Relaxed structures: CuInSe2

In CuInSe2, one Cu atom in 8 was replaced by Ni or Pb. All runs used one cell of 32 atoms, in which the atoms and the lattice relaxed.

CuInSe2 (I-42d), relaxed in HSE12s:
{"group": "I-42d", "cell": {"a": 5.84, "c": 11.709}, "sites": [["Cu", "4a", 0, 0, 0], ["In", "4b", 0, 0, 0.5], ["Se", "8d", 0.2302, 0.75, 0.125]]}

Ni substituting for Cu in CuInSe2 (I-42d), 1 in 8, spin-polarized, relaxed in r2SCAN:
{"group": "I-4", "cell": {"a": 8.206, "c": 23.298}, "sites": [["Cu", "2a", 0, 0, 0], ["Cu", "2c", 0, 0.5, 0.25], ["Cu", "2d", 0, 0.5, 0.75], ["Cu", "8g", 0.2485, 0.7513, 0.3756], ["In", "4e", 0, 0, 0.2492], ["In", "4f", 0, 0.5, 0.0002], ["In", "8g", 0.2487, 0.2494, 0.3753], ["Ni", "2b", 0, 0, 0.5], ["Se", "8g", 0.0146, 0.7647, 0.9374], ["Se", "8g", 0.0149, 0.2643, 0.6877], ["Se", "8g", 0.0155, 0.266, 0.1869], ["Se", "8g", 0.0157, 0.7701, 0.439]]}

Ni substituting for Cu in CuInSe2 (I-42d), 1 in 8, spin-polarized, relaxed in PBEsol:
{"group": "I-4", "cell": {"a": 8.141, "c": 23.152}, "sites": [["Cu", "2a", 0, 0, 0], ["Cu", "2c", 0, 0.5, 0.25], ["Cu", "2d", 0, 0.5, 0.75], ["Cu", "8g", 0.2483, 0.2484, 0.6244], ["In", "4e", 0, 0, 0.2492], ["In", "4f", 0, 0.5, 0.0008], ["In", "8g", 0.2477, 0.2497, 0.3756], ["Ni", "2b", 0, 0, 0.5], ["Se", "8g", 0.0167, 0.7666, 0.9375], ["Se", "8g", 0.0167, 0.2665, 0.6876], ["Se", "8g", 0.018, 0.2682, 0.1869], ["Se", "8g", 0.0186, 0.7744, 0.4393]]}

Ni substituting for Cu in CuInSe2 (I-42d), 1 in 8, spin-polarized, relaxed in r2SCAN+rVV10:
{"group": "I-4", "cell": {"a": 8.166, "c": 23.181}, "sites": [["Cu", "2a", 0, 0, 0], ["Cu", "2c", 0, 0.5, 0.25], ["Cu", "2d", 0, 0.5, 0.75], ["Cu", "8g", 0.2485, 0.7514, 0.3755], ["In", "4e", 0, 0, 0.2492], ["In", "4f", 0, 0.5, 0.0002], ["In", "8g", 0.2485, 0.2494, 0.3753], ["Ni", "2b", 0, 0, 0.5], ["Se", "8g", 0.0149, 0.7651, 0.9375], ["Se", "8g", 0.0153, 0.2647, 0.6877], ["Se", "8g", 0.016, 0.2665, 0.1869], ["Se", "8g", 0.0162, 0.7706, 0.439]]}

Pb substituting for Cu in CuInSe2 (I-42d), 1 in 8, relaxed in r2SCAN:
{"group": "I-4", "cell": {"a": 8.339, "c": 23.771}, "sites": [["Cu", "2a", 0, 0, 0], ["Cu", "2c", 0, 0.5, 0.25], ["Cu", "2d", 0, 0.5, 0.75], ["Cu", "8g", 0.2327, 0.7541, 0.8707], ["In", "4e", 0, 0, 0.2561], ["In", "4f", 0, 0.5, 0.502], ["In", "8g", 0.2367, 0.2403, 0.87], ["Pb", "2b", 0, 0, 0.5], ["Se", "8g", 0.0125, 0.2702, 0.6867], ["Se", "8g", 0.0139, 0.7707, 0.9375], ["Se", "8g", 0.0149, 0.7282, 0.4236], ["Se", "8g", 0.0175, 0.2574, 0.1928]]}

Pb substituting for Cu in CuInSe2 (I-42d), 1 in 8, relaxed in PBEsol:
{"group": "I-4", "cell": {"a": 8.275, "c": 23.609}, "sites": [["Cu", "2a", 0, 0, 0], ["Cu", "2c", 0, 0.5, 0.25], ["Cu", "2d", 0, 0.5, 0.75], ["Cu", "8g", 0.232, 0.7542, 0.8705], ["In", "4e", 0, 0, 0.256], ["In", "4f", 0, 0.5, 0.5024], ["In", "8g", 0.2376, 0.2407, 0.8702], ["Pb", "2b", 0, 0, 0.5], ["Se", "8g", 0.0147, 0.2724, 0.6868], ["Se", "8g", 0.0158, 0.7727, 0.9375], ["Se", "8g", 0.0182, 0.7283, 0.4234], ["Se", "8g", 0.0194, 0.2597, 0.1928]]}

Pb substituting for Cu in CuInSe2 (I-42d), 1 in 8, relaxed in r2SCAN+rVV10:
{"group": "I-4", "cell": {"a": 8.293, "c": 23.658}, "sites": [["Cu", "2a", 0, 0, 0], ["Cu", "2c", 0, 0.5, 0.25], ["Cu", "2d", 0, 0.5, 0.75], ["Cu", "8g", 0.2323, 0.754, 0.8707], ["In", "4e", 0, 0, 0.2565], ["In", "4f", 0, 0.5, 0.5021], ["In", "8g", 0.2363, 0.2396, 0.87], ["Pb", "2b", 0, 0, 0.5], ["Se", "8g", 0.0126, 0.271, 0.6865], ["Se", "8g", 0.0145, 0.7712, 0.9376], ["Se", "8g", 0.0153, 0.7281, 0.4233], ["Se", "8g", 0.0185, 0.2574, 0.193]]}
